Relaxed structures: HfZrS4

The amount of Ta in a sheet of HfZrS4 was varied, by putting it in place of one Hf atom in cells of 36 and 24 atoms. In each cell the atoms and the in-plane lattice relaxed.

A sheet of HfZrS4, relaxed in PBE (GPAW):
6
Lattice="3.6667 0 0 0 6.3469 0 0 0 15.9927" pbc="T T F"
S 0 2.104 6.547
S 1.833 5.301 6.549
Hf 0 0 7.996
Zr 1.833 3.173 7.996
S 1.833 1.045 9.444
S 0 4.243 9.445

Ta substituting for Hf in a sheet of HfZrS4, 16.7% Ta, relaxed in r2SCAN (VASP):
36
Lattice="10.9063 6.3081 0 -10.9063 6.3081 0 0 0 15.9927" pbc="T T F"
S -7.28 8.382 6.545
S -3.627 8.391 6.541
S 0 8.393 6.542
S 3.627 8.391 6.541
S 7.28 8.382 6.545
S 0 2.002 6.553
S -9.15 5.313 6.566
S -5.464 5.28 6.554
S -1.816 5.265 6.555
S 1.816 5.265 6.555
S 5.464 5.28 6.554
S 9.15 5.313 6.566
Ta 0 0 7.996
Zr -5.453 3.154 7.996
Zr -1.818 3.157 7.997
Zr 1.818 3.157 7.997
Zr 5.453 3.154 7.996
Hf -7.271 6.308 7.996
Hf -3.637 6.308 7.996
Hf 0 6.308 7.996
Hf 3.637 6.308 7.996
Hf 7.271 6.308 7.996
Zr -1.818 9.46 7.995
Zr 1.818 9.46 7.995
S -7.28 4.234 9.448
S 7.28 4.234 9.448
S -9.15 7.303 9.427
S -5.464 7.336 9.438
S 5.464 7.336 9.438
S 9.15 7.303 9.427
S -1.816 7.351 9.437
S 1.816 7.351 9.437
S 0 10.614 9.439
S -3.627 4.225 9.452
S 0 4.223 9.45
S 3.627 4.225 9.452

Ta substituting for Hf in a sheet of HfZrS4, 16.7% Ta, relaxed in PBE (GPAW):
36
Lattice="10.9036 6.3034 0 -10.9036 6.3034 0 0 0 15.9927" pbc="T T F"
S 0 2.005 6.541
S -9.152 5.303 6.549
S -5.463 5.268 6.535
S -1.816 5.253 6.535
S 1.816 5.253 6.535
S 5.463 5.268 6.535
S 9.152 5.303 6.549
S -7.278 8.385 6.529
S -3.624 8.395 6.527
S 0 8.397 6.529
S 3.624 8.395 6.527
S 7.278 8.385 6.529
Ta 0 0 7.996
Zr -5.452 3.152 7.996
Zr -1.817 3.154 7.995
Zr 1.817 3.154 7.995
Zr 5.452 3.152 7.996
Hf -7.271 6.303 7.996
Hf -3.637 6.303 7.996
Hf 0 6.303 7.996
Hf 3.637 6.303 7.996
Hf 7.271 6.303 7.996
Zr -1.817 9.453 7.998
Zr 1.817 9.453 7.998
S -9.152 7.304 9.443
S 9.152 7.304 9.443
S -7.278 4.222 9.464
S -3.624 4.212 9.466
S 0 4.209 9.464
S 3.624 4.212 9.466
S 7.278 4.222 9.464
S -5.463 7.339 9.458
S 5.463 7.339 9.458
S -1.816 7.354 9.458
S 1.816 7.354 9.458
S 0 10.602 9.452

Ta substituting for Hf in a sheet of HfZrS4, 25% Ta, relaxed in r2SCAN (VASP):
24
Lattice="7.2407 6.2893 0 -7.2407 6.2893 0 0 0 15.9927" pbc="T T F"
S 0 1.998 6.55
S -1.817 5.251 6.549
S 1.817 5.251 6.549
S -3.619 8.359 6.532
S 0 8.365 6.533
S 3.619 8.359 6.532
S -5.488 5.296 6.561
S 5.488 5.296 6.561
Ta 0 0 7.996
Zr -1.811 3.148 7.997
Zr 1.811 3.148 7.997
Hf -3.625 6.289 7.996
Hf 0 6.289 7.996
Hf 3.625 6.289 7.996
Zr -1.811 9.43 7.995
Zr 1.811 9.43 7.995
S -5.488 7.282 9.432
S -1.817 7.327 9.444
S 1.817 7.327 9.444
S 5.488 7.282 9.432
S 0 10.581 9.443
S -3.619 4.219 9.461
S 0 4.214 9.46
S 3.619 4.219 9.461

Ta substituting for Hf in a sheet of HfZrS4, 25% Ta, relaxed in PBE (GPAW):
24
Lattice="7.2361 6.2839 0 -7.2361 6.2839 0 0 0 15.9927" pbc="T T F"
S 0 2.001 6.538
S -1.816 5.237 6.529
S 1.816 5.237 6.529
S -5.488 5.286 6.543
S 5.488 5.286 6.543
S -3.617 8.361 6.516
S 0 8.366 6.516
S 3.617 8.361 6.516
Ta 0 0 7.996
Zr -1.81 3.146 7.998
Zr 1.81 3.146 7.998
Hf -3.625 6.284 7.996
Hf 0 6.284 7.996
Hf 3.625 6.284 7.996
Zr -1.81 9.421 7.994
Zr 1.81 9.421 7.994
S -3.617 4.207 9.477
S 0 4.201 9.476
S 3.617 4.207 9.477
S -5.488 7.282 9.45
S -1.816 7.331 9.464
S 1.816 7.331 9.464
S 5.488 7.282 9.45
S 0 10.567 9.455
